Relaxed structures: Ag2HgSnS2Te2

In Ag2HgSnS2Te2, every Ag atom was replaced by Na, K or Au. Each began in the structure of Ag2HgSnS2Te2, and the atoms and the lattice relaxed within its symmetry.

Na2HgSnS2Te2 (Fmm2), relaxed in PBEsol (VASP):
{"group": "Fmm2", "cell": {"a": 8.254, "b": 8.939, "c": 13.816}, "sites": [["Hg", "4a", 0, 0, 0.2202], ["Na", "8b", 0.25, 0.25, 0.0027], ["S", "8d", 0.2355, 0, 0.6135], ["Sn", "4a", 0, 0, 0.7196], ["Te", "8c", 0, 0.2453, 0.8378]]}

K2HgSnS2Te2 (Fmm2), unstable to distortion according to a learned potential, relaxed in PBEsol (VASP):
{"group": "Fmm2", "cell": {"a": 8.302, "b": 9.052, "c": 15.534}, "sites": [["Hg", "4a", 0, 0, 0.2236], ["K", "8b", 0.25, 0.25, 0.4988], ["S", "8d", 0.2358, 0, 0.6277], ["Sn", "4a", 0, 0, 0.7203], ["Te", "8c", 0, 0.2434, 0.8254]]}

Au2HgSnS2Te2 (Fmm2), unstable to distortion according to a learned potential, relaxed in PBEsol (VASP):
{"group": "Fmm2", "cell": {"a": 8.491, "b": 8.719, "c": 12.047}, "sites": [["Au", "8b", 0.25, 0.25, 0.0041], ["Hg", "4a", 0, 0, 0.2213], ["S", "8d", 0.2432, 0, 0.5936], ["Sn", "4a", 0, 0, 0.7121], ["Te", "8c", 0, 0.2452, 0.8595]]}

Au2HgSnS2Te2 (Fmm2), held on the lattice of Ag2HgSnS2Te2, relaxed in r2SCAN (VASP) (doubtful):
{"group": "Fmm2", "cell": {"a": 8.502, "b": 8.903, "c": 12.323}, "sites": [["Au", "8b", 0.25, 0.25, 0.0098], ["Hg", "4a", 0, 0, 0.2292], ["S", "8d", 0.2401, 0, 0.5913], ["Sn", "4a", 0, 0, 0.7085], ["Te", "8c", 0, 0.2393, 0.8539]]}

Au2HgSnS2Te2 (Fmm2), held on the lattice of Ag2HgSnS2Te2, relaxed in PBEsol (VASP):
{"group": "Fmm2", "cell": {"a": 8.417, "b": 8.791, "c": 12.179}, "sites": [["Au", "8b", 0.25, 0.25, 0.0054], ["Hg", "4a", 0, 0, 0.2229], ["S", "8d", 0.2436, 0, 0.5925], ["Sn", "4a", 0, 0, 0.7122], ["Te", "8c", 0, 0.2447, 0.8584]]}
